Relaxed structures: HfZr3O8

In HfZr3O8, every O atom was replaced by S or Se. Each began in the structure of HfZr3O8, and the atoms and the lattice relaxed within its symmetry.

HfZr3S8 (C2/m), unstable to distortion according to a learned potential, relaxed in r2SCAN (VASP):
{"group": "C2/m", "cell": {"a": 14.994, "b": 4.353, "c": 7.585, "beta": 99.55}, "sites": [["Hf", "2b", 0, 0.5, 0], ["S", "4i", 0.0638, 0, 0.1765], ["S", "4i", 0.0647, 0.5, 0.6984], ["S", "4i", 0.1792, 0, 0.5444], ["S", "4i", 0.1906, 0.5, 0.0828], ["Zr", "2c", 0, 0, 0.5], ["Zr", "4i", 0.2457, 0, 0.2545]]}

HfZr3Se8 (C2/m), relaxed in PBE (VASP):
{"group": "C2/m", "cell": {"a": 16.366, "b": 3.854, "c": 12.282, "beta": 125.34}, "sites": [["Hf", "2b", 0, 0.5, 0], ["Se", "4i", 0.018, 0, 0.165], ["Se", "4i", 0.0956, 0.5, 0.6841], ["Se", "4i", 0.1679, 0, 0.499], ["Se", "4i", 0.1966, 0.5, 0.1329], ["Zr", "2c", 0, 0, 0.5], ["Zr", "4i", 0.2216, 0, 0.3058]]}
